Relaxed structures: Hf2W2C3

In Hf2W2C3, one C atom in 12 (next to 3 Hf and 3 W) was replaced by N, P or Cl. All runs used one cell of 28 atoms, in which the atoms and the lattice relaxed.

N substituting for C (next to 3 Hf and 3 W) in Hf2W2C3 (R-3m), 1 in 12, relaxed in PBE:
{"group": "R3m", "cell": {"a": 6.337, "c": 30.825}, "sites": [["C", "3a", 0, 0, 0.0013], ["C", "3a", 0, 0, 0.7494], ["C", "9b", 0.0003, 0.5001, 0.7467], ["C", "9b", 0.0009, 0.5005, 0.9991], ["C", "9b", 0.0042, 0.5021, 0.2514], ["Hf", "3a", 0, 0, 0.122], ["Hf", "3a", 0, 0, 0.8778], ["Hf", "9b", 0.0036, 0.5018, 0.1219], ["Hf", "9b", 0.0074, 0.5037, 0.8786], ["N", "3a", 0, 0, 0.2557], ["W", "3a", 0, 0, 0.3751], ["W", "3a", 0, 0, 0.6239], ["W", "9b", 0.0118, 0.5059, 0.3767], ["W", "9b", 0.0221, 0.511, 0.6239]]}

P substituting for C (next to 3 Hf and 3 W) in Hf2W2C3 (R-3m), 1 in 12, relaxed in PBE:
{"group": "R3m", "cell": {"a": 6.415, "c": 31.092}, "sites": [["C", "3a", 0, 0, 0.4935], ["C", "3a", 0, 0, 0.7501], ["C", "9b", 0.0018, 0.5009, 0.7539], ["C", "9b", 0.0027, 0.5013, 0.5005], ["C", "9b", 0.1679, 0.3358, 0.5816], ["Hf", "3a", 0, 0, 0.3802], ["Hf", "3a", 0, 0, 0.6225], ["Hf", "9b", 0.0149, 0.5075, 0.6246], ["Hf", "9b", 0.1685, 0.3371, 0.7122], ["P", "3a", 0, 0, 0.2426], ["W", "3a", 0, 0, 0.1245], ["W", "3a", 0, 0, 0.8757], ["W", "9b", 0.1755, 0.3511, 0.4568], ["W", "9b", 0.1894, 0.3788, 0.2074]]}

Cl substituting for C (next to 3 Hf and 3 W) in Hf2W2C3 (R-3m), 1 in 12, relaxed in PBE:
{"group": "R3m", "cell": {"a": 6.354, "c": 31.737}, "sites": [["C", "3a", 0, 0, 0.2488], ["C", "3a", 0, 0, 0.9899], ["C", "9b", 0.0024, 0.5012, 0.0013], ["C", "9b", 0.003, 0.5015, 0.2547], ["C", "9b", 0.1677, 0.3353, 0.0808], ["Cl", "3a", 0, 0, 0.743], ["Hf", "3a", 0, 0, 0.1193], ["Hf", "3a", 0, 0, 0.8803], ["Hf", "9b", 0.0229, 0.5115, 0.1298], ["Hf", "9b", 0.1698, 0.3396, 0.2127], ["W", "3a", 0, 0, 0.3805], ["W", "3a", 0, 0, 0.626], ["W", "9b", 0.1789, 0.3578, 0.9565], ["W", "9b", 0.1924, 0.3849, 0.7017]]}
